Relaxed structures: Sn2SSe3

In Sn2SSe3, every Sn atom was replaced by Zr or Hf. Each began in the structure of Sn2SSe3, and the atoms and the lattice relaxed within its symmetry.

Zr2SSe3 (P3m1), held on the lattice of Sn2SSe3, relaxed in PBE+D3(BJ) (VASP):
{"group": "P3m1", "cell": {"a": 3.799, "c": 11.886}, "sites": [["S", "1b", "1/3", "2/3", 0.3775], ["Se", "1b", "1/3", "2/3", 0.8696], ["Se", "1c", "2/3", "1/3", 0.1341], ["Se", "1c", "2/3", "1/3", 0.6259], ["Zr", "1a", 0, 0, 0.0018], ["Zr", "1a", 0, 0, 0.491]]}
